Orthorhombic KScRu2O6 from first principles

The starting structure is that of SrRuO3 (Imma), with Sr replaced by equal parts of K and Sc in one ordered arrangement.

Method
The geometry is from r2SCAN (our DFT code, 500 eV cutoff) under symmetry constraints. Single-point runs followed with the hybrid HSE06 (our DFT code). Values from PBEsol (our DFT code) and the machine-learned potential SevenNet-l3i5 follow a separate relaxation.

Computing times, on virtual CPUs of a shared AMD EPYC server
Method | k-points | One run
r2SCAN (our DFT code) | 8×8×8 | 1.9 min on 2 CPUs
r2SCAN (VASP) | 8×8×8 | not given
PBEsol (our DFT code) | 8×8×8 | 97 s on 2 CPUs
r2SCAN (our DFT code, second run) | 8×8×8 | 80 s on 2 CPUs
HSEsol (our DFT code) | 4×4×4 | 1.9 min on 2 CPUs
HSE06 (our DFT code) | 8×8×8 | 2.9 min on 12 CPUs
SevenNet-l3i5 | n/a | under 1 s on 1 CPU
PBEsol+DMFT (w2dynamics) | 8×8×8 | not given
One run is the wall time to compute the 10-atom cell from scratch, at fixed geometry with those k-points, plus any analysis of its bands, orbitals and charges, which differs between methods. DMFT's k-points and times are for primitive cells, which can have fewer atoms, and one run covers its bands and all the iterations of its loop.

r2SCAN tends to overstate a metal's moments. HSE06 tends to make a metal's bands too wide and its moments too large, so a GGA is often nearer to measurement. The density of states is a broadened average over interpolated bands, and can be 20% or more from the value at the Fermi level itself. The spins were started parallel, and another order may lie lower.

Properties
Property | Method and value
Formation energy (eV/atom) | r2SCAN gives −1.810, SevenNet-l3i5 gives −1.575
Spin moment per atom (μB) | r2SCAN gives 0.40, HSE06 gives 0.40, PBEsol gives 0.00
Volume per atom (Å³) | r2SCAN gives 11.35, SevenNet-l3i5 gives 11.78
Density of states at E_F (states/eV per atom) | r2SCAN gives 0.29, HSE06 gives 0.20, PBEsol gives 0.78

It has no band gap in r2SCAN, and the states at the Fermi level are mainly Ru d and O p. It has none in HSE06 either. Dynamical mean-field theory (PBEsol+DMFT in w2dynamics; U = 4.8 eV and J = 0.62 eV on Ru d; a static U of 8 eV on O p) describes the paramagnet at 600 K. Such results depend on U and J, and some true Mott insulators stay metals. The paramagnet is a metal whose quasiparticles are damped, so its mass enhancement is rough. It has a mass enhancement of 2.5 and unscreened d moments of up to 1.2 μB.

Stability
At 0 K, PBEsol finds no imaginary vibration at the zone centre, though SevenNet-l3i5 finds it unstable, with imaginary vibration at the zone centre (down to 118i cm⁻¹).

Structure
The crystal is orthorhombic (Imm2). Its primitive cell in POSCAR format:
KScRu2O6
1.0
-2.7875 -3.7896 -2.6869
2.7875 3.7896 -2.6869
2.7875 -3.7896 2.6869
O K Sc Ru
6 1 1 2
Direct
0.9094 0.4426 0.9117
0.4298 0.4298 0
0.5309 0.9977 0.0883
0.9094 0.9977 0.4668
0.1489 0.6489 0.5
0.5309 0.4426 0.5332
0.9915 0.9915 0
0.5416 0.0416 0.5
0.7521 0.5038 0.2483
0.2554 0.5038 0.7517